Relaxed structures: IrCo5

In IrCo5, every Ir atom was replaced by Ru or Rh. Each began in the structure of IrCo5, and the atoms and the lattice relaxed within its symmetry.

IrCo5 (P-62m), spin-polarized, relaxed in r2SCAN:
{"group": "P-62m", "cell": {"a": 4.398, "c": 4.085}, "sites": [["Co", "2c", "1/3", "2/3", 0], ["Co", "3g", 0, 0.3426, 0.5], ["Ir", "1a", 0, 0, 0]]}

IrCo5 (P-62m), spin-polarized, relaxed in HSE12:
{"group": "P-62m", "cell": {"a": 4.702, "c": 4.068}, "sites": [["Co", "2c", "1/3", "2/3", 0], ["Co", "3g", 0, 0.3551, 0.5], ["Ir", "1a", 0, 0, 0]]}

RuCo5 (P-62m), spin-polarized, relaxed in r2SCAN:
{"group": "P-62m", "cell": {"a": 4.368, "c": 4.122}, "sites": [["Co", "2c", "1/3", "2/3", 0], ["Co", "3g", 0, 0.344, 0.5], ["Ru", "1a", 0, 0, 0]]}

RuCo5 (P-62m), spin-polarized, relaxed in r2SCAN+rVV10:
{"group": "P-62m", "cell": {"a": 4.354, "c": 4.105}, "sites": [["Co", "2c", "1/3", "2/3", 0], ["Co", "3g", 0, 0.3439, 0.5], ["Ru", "1a", 0, 0, 0]]}

RhCo5 (P-62m), spin-polarized, relaxed in r2SCAN:
{"group": "P-62m", "cell": {"a": 4.391, "c": 4.066}, "sites": [["Co", "2c", "1/3", "2/3", 0], ["Co", "3g", 0, 0.3438, 0.5], ["Rh", "1a", 0, 0, 0]]}

RhCo5 (P-62m), spin-polarized, relaxed in HSE06 (doubtful: it relaxed to a cell whose proportions differ from the given one's by over 8%):
{"group": "P-62m", "cell": {"a": 4.604, "c": 3.941}, "sites": [["Co", "2c", "1/3", "2/3", 0], ["Co", "3g", 0, 0.3517, 0.5], ["Rh", "1a", 0, 0, 0]]}

RhCo5 (P-62m), spin-polarized, relaxed in HSE12 (doubtful: it relaxed to a cell whose proportions differ from the given one's by over 8%):
{"group": "P-62m", "cell": {"a": 4.722, "c": 4.005}, "sites": [["Co", "2c", "1/3", "2/3", 0], ["Co", "3g", 0, 0.3587, 0.5], ["Rh", "1a", 0, 0, 0]]}
